Relaxed structures: Na2Sc2As2O

A uniaxial stress strained Na2Sc2As2O along [001]. Positive strain is tensile. Indices refer to the conventional cell of the ordered crystal (I4/mmm). The atoms and the rest of the lattice relaxed, so that the only stress is the imposed one.

Na2Sc2As2O (I4/mmm), relaxed in r2SCAN (VASP):
{"group": "I4/mmm", "cell": {"a": 4.297, "c": 15.12}, "sites": [["As", "4e", 0, 0, 0.3793], ["Na", "4e", 0, 0, 0.1812], ["O", "2a", 0, 0, 0], ["Sc", "4c", 0, 0.5, 0]]}

Na2Sc2As2O (I4/mmm), relaxed in PBEsol (VASP):
{"group": "I4/mmm", "cell": {"a": 4.262, "c": 15.132}, "sites": [["As", "4e", 0, 0, 0.3798], ["Na", "4e", 0, 0, 0.1814], ["O", "2a", 0, 0, 0], ["Sc", "4c", 0, 0.5, 0]]}

Na2Sc2As2O (I4/mmm), +1.2% uniaxial strain along [001], relaxed in r2SCAN (VASP):
{"group": "I4/mmm", "cell": {"a": 4.293, "c": 15.304}, "sites": [["As", "4e", 0, 0, 0.3801], ["Na", "4e", 0, 0, 0.1806], ["O", "2a", 0, 0, 0], ["Sc", "4c", 0, 0.5, 0]]}

Na2Sc2As2O (I4/mmm), +1.2% uniaxial strain along [001], relaxed in PBEsol (VASP):
{"group": "I4/mmm", "cell": {"a": 4.257, "c": 15.314}, "sites": [["As", "4e", 0, 0, 0.3806], ["Na", "4e", 0, 0, 0.1814], ["O", "2a", 0, 0, 0], ["Sc", "4c", 0, 0.5, 0]]}

Na2Sc2As2O (I4/mmm), +2.4% uniaxial strain along [001], relaxed in r2SCAN (VASP):
{"group": "I4/mmm", "cell": {"a": 4.289, "c": 15.485}, "sites": [["As", "4e", 0, 0, 0.381], ["Na", "4e", 0, 0, 0.1803], ["O", "2a", 0, 0, 0], ["Sc", "4c", 0, 0.5, 0]]}

Na2Sc2As2O (I4/mmm), +2.4% uniaxial strain along [001], relaxed in PBEsol (VASP):
{"group": "I4/mmm", "cell": {"a": 4.253, "c": 15.495}, "sites": [["As", "4e", 0, 0, 0.3815], ["Na", "4e", 0, 0, 0.1811], ["O", "2a", 0, 0, 0], ["Sc", "4c", 0, 0.5, 0]]}

Na2Sc2As2O (I4/mmm), +3.6% uniaxial strain along [001], relaxed in r2SCAN (VASP):
{"group": "I4/mmm", "cell": {"a": 4.285, "c": 15.667}, "sites": [["As", "4e", 0, 0, 0.3819], ["Na", "4e", 0, 0, 0.1805], ["O", "2a", 0, 0, 0], ["Sc", "4c", 0, 0.5, 0]]}

Na2Sc2As2O (I4/mmm), +3.6% uniaxial strain along [001], relaxed in PBEsol (VASP):
{"group": "I4/mmm", "cell": {"a": 4.249, "c": 15.677}, "sites": [["As", "4e", 0, 0, 0.3824], ["Na", "4e", 0, 0, 0.1806], ["O", "2a", 0, 0, 0], ["Sc", "4c", 0, 0.5, 0]]}

Na2Sc2As2O (I4/mmm), +3.6% uniaxial strain along [001], other dimensions held, relaxed in r2SCAN (VASP):
{"group": "I4/mmm", "cell": {"a": 4.297, "c": 15.667}, "sites": [["As", "4e", 0, 0, 0.382], ["Na", "4e", 0, 0, 0.1805], ["O", "2a", 0, 0, 0], ["Sc", "4c", 0, 0.5, 0]]}

Na2Sc2As2O (I4/mmm), +3.6% uniaxial strain along [001], other dimensions held, relaxed in PBEsol (VASP):
{"group": "I4/mmm", "cell": {"a": 4.262, "c": 15.677}, "sites": [["As", "4e", 0, 0, 0.3826], ["Na", "4e", 0, 0, 0.1805], ["O", "2a", 0, 0, 0], ["Sc", "4c", 0, 0.5, 0]]}
